Relaxed structures: Sc2InAlN4

The amount of C in Sc2InAlN4 was varied, by putting it in place of one N atom (site 1 of 8) in cells of 32 and 16 atoms. In each cell the atoms and the lattice relaxed.

Sc2InAlN4 (Pmm2), relaxed in r2SCAN (VASP):
{"group": "Pmm2", "cell": {"a": 3.138, "b": 4.482, "c": 12.574}, "sites": [["Al", "1a", 0, 0, 0.7557], ["Al", "1a", 0, 0, 0.9927], ["In", "1a", 0, 0, 0.5047], ["In", "1d", 0.5, 0.5, 0.1197], ["N", "1b", 0, 0.5, 0.2536], ["N", "1b", 0, 0.5, 0.5034], ["N", "1b", 0, 0.5, 0.7526], ["N", "1b", 0, 0.5, 0.9938], ["N", "1c", 0.5, 0, 0.1069], ["N", "1c", 0.5, 0, 0.3668], ["N", "1c", 0.5, 0, 0.6466], ["N", "1c", 0.5, 0, 0.8754], ["Sc", "1a", 0, 0, 0.2435], ["Sc", "1d", 0.5, 0.5, 0.3749], ["Sc", "1d", 0.5, 0.5, 0.6338], ["Sc", "1d", 0.5, 0.5, 0.8758]]}

Sc2InAlN4 (Pmm2), relaxed in PBEsol (VASP):
{"group": "Pmm2", "cell": {"a": 3.127, "b": 4.461, "c": 12.511}, "sites": [["Al", "1a", 0, 0, 0.7558], ["Al", "1a", 0, 0, 0.9926], ["In", "1a", 0, 0, 0.5044], ["In", "1d", 0.5, 0.5, 0.1205], ["N", "1b", 0, 0.5, 0.2549], ["N", "1b", 0, 0.5, 0.5035], ["N", "1b", 0, 0.5, 0.7525], ["N", "1b", 0, 0.5, 0.9935], ["N", "1c", 0.5, 0, 0.1074], ["N", "1c", 0.5, 0, 0.3658], ["N", "1c", 0.5, 0, 0.6462], ["N", "1c", 0.5, 0, 0.8752], ["Sc", "1a", 0, 0, 0.2438], ["Sc", "1d", 0.5, 0.5, 0.375], ["Sc", "1d", 0.5, 0.5, 0.6333], ["Sc", "1d", 0.5, 0.5, 0.8757]]}

Sc2InAlN4 (Pmm2), relaxed in HSE06 (VASP):
{"group": "Pmm2", "cell": {"a": 3.13, "b": 4.468, "c": 12.531}, "sites": [["Al", "1a", 0, 0, 0.7555], ["Al", "1a", 0, 0, 0.9929], ["In", "1a", 0, 0, 0.5044], ["In", "1d", 0.5, 0.5, 0.1197], ["N", "1b", 0, 0.5, 0.2536], ["N", "1b", 0, 0.5, 0.5034], ["N", "1b", 0, 0.5, 0.7526], ["N", "1b", 0, 0.5, 0.9939], ["N", "1c", 0.5, 0, 0.1078], ["N", "1c", 0.5, 0, 0.367], ["N", "1c", 0.5, 0, 0.6456], ["N", "1c", 0.5, 0, 0.8755], ["Sc", "1a", 0, 0, 0.2437], ["Sc", "1d", 0.5, 0.5, 0.3749], ["Sc", "1d", 0.5, 0.5, 0.6336], ["Sc", "1d", 0.5, 0.5, 0.8758]]}

C substituting for N (site 1 of 8) in Sc2InAlN4 (Pmm2), 6.25% C, spin-polarized, relaxed in r2SCAN (VASP) (doubtful: the cells may differ in a second way, such as a distortion that only some of them made, so their differences needn't come from the stated change):
32
Lattice="-3.1476 4.5196 0.0002 -3.1476 -4.5196 -0.0002 3.1476 0.0005 12.5726" pbc="T T T"
N -4.687 0.01 1.368
N -1.608 0.01 1.368
In -1.549 -2.267 1.504
In -1.599 2.252 1.504
Sc -3.148 -0.008 3.051
Sc 0 0.02 3.072
N -3.148 -2.259 3.224
N -3.148 2.275 3.171
N -4.724 0.007 4.615
N -1.571 0.007 4.615
Sc -1.576 -2.253 4.708
Sc -1.572 2.267 4.708
N 0 -2.258 6.33
In -3.148 0.005 6.329
In 0 0.004 6.346
N 0 2.272 6.329
Sc -1.583 -2.271 7.943
Sc -1.565 2.248 7.943
N -1.551 0.017 8.107
N 1.551 0.017 8.107
N 0 2.452 9.444
N 0 -2.253 9.453
Al 0 -0.178 9.526
Al -3.148 -0.046 9.459
Sc -1.619 -2.298 10.982
N -1.474 0.004 10.968
N 1.474 0.004 10.968
Sc -1.529 2.222 10.982
Al 0 -0.185 12.448
C 0 -2.323 12.521
Al -3.148 0.001 12.498
N 0 2.508 12.477

C substituting for N (site 1 of 8) in Sc2InAlN4 (Pmm2), 6.25% C, spin-polarized, relaxed in PBEsol (VASP) (doubtful: the cells may differ in a second way, such as a distortion that only some of them made, so their differences needn't come from the stated change):
32
Lattice="-3.1335 4.4893 0.0006 -3.1335 -4.4893 -0.0006 3.1335 0.0018 12.5183" pbc="T T T"
N -4.672 0.007 1.365
N -1.595 0.007 1.365
In -1.552 -2.25 1.504
In -1.581 2.239 1.505
Sc -3.133 -0.006 3.045
Sc 0 0.017 3.054
N -3.133 -2.245 3.232
N -3.133 2.257 3.172
N -4.702 0.005 4.583
N -1.565 0.005 4.583
Sc -1.569 -2.239 4.688
Sc -1.565 2.25 4.688
N 0 -2.243 6.303
In -3.133 0.003 6.301
In 0 0.004 6.308
N 0 2.254 6.304
Sc -1.572 -2.253 7.904
Sc -1.562 2.236 7.904
N -1.55 0.012 8.072
N 1.55 0.012 8.072
N 0 -2.24 9.407
Al -3.133 -0.031 9.435
N 0 2.378 9.402
Al 0 -0.122 9.472
Sc -1.599 -2.271 10.937
N -1.5 0.004 10.917
N 1.499 0.004 10.917
Sc -1.535 2.218 10.938
Al 0 -0.141 12.407
Al -3.133 0.004 12.427
N 0 2.438 12.417
C 0 -2.29 12.464

C substituting for N (site 1 of 8) in Sc2InAlN4 (Pmm2), 12.5% C, relaxed in r2SCAN (VASP):
16
Lattice="3.1416 0 0 0 4.5057 0 0 0 12.661" pbc="T T T"
N 1.571 0 1.41
In 1.571 2.253 1.552
Sc 0 0 3.099
N 0 2.253 3.259
N 1.571 0 4.667
Sc 1.571 2.253 4.757
In 0 0 6.387
N 0 2.253 6.391
Sc 1.571 2.253 7.988
N 1.571 0 8.165
N 0 2.253 9.511
Al 0 0 9.566
N 1.571 0 11.005
Sc 1.571 2.253 11.018
Al 0 0 12.569
C 0 2.253 12.606

C substituting for N (site 1 of 8) in Sc2InAlN4 (Pmm2), 12.5% C, relaxed in PBEsol (VASP):
16
Lattice="3.1308 0 0 0 4.4836 0 0 0 12.5875" pbc="T T T"
N 1.565 0 1.407
In 1.565 2.242 1.545
Sc 0 0 3.082
N 0 2.242 3.256
N 1.565 0 4.626
Sc 1.565 2.242 4.728
In 0 0 6.344
N 0 2.242 6.358
Sc 1.565 2.242 7.936
N 1.565 0 8.116
Al 0 0 9.511
N 0 2.242 9.458
N 1.565 0 10.942
Sc 1.565 2.242 10.958
Al 0 0 12.49
C 0 2.242 12.529

C substituting for N (site 1 of 8) in Sc2InAlN4 (Pmm2), 12.5% C, relaxed in HSE06 (VASP):
16
Lattice="3.1307 0 0 0 4.4935 0 0 0 12.6281" pbc="T T T"
N 1.565 0 1.417
In 1.565 2.247 1.557
Sc 0 0 3.094
N 0 2.247 3.251
N 1.565 0 4.658
Sc 1.565 2.247 4.746
In 0 0 6.367
N 0 2.247 6.372
Sc 1.565 2.247 7.964
N 1.565 0 8.134
Al 0 0 9.537
N 0 2.247 9.48
N 1.565 0 10.978
Sc 1.565 2.247 10.98
Al 0 0 12.543
C 0 2.247 12.575
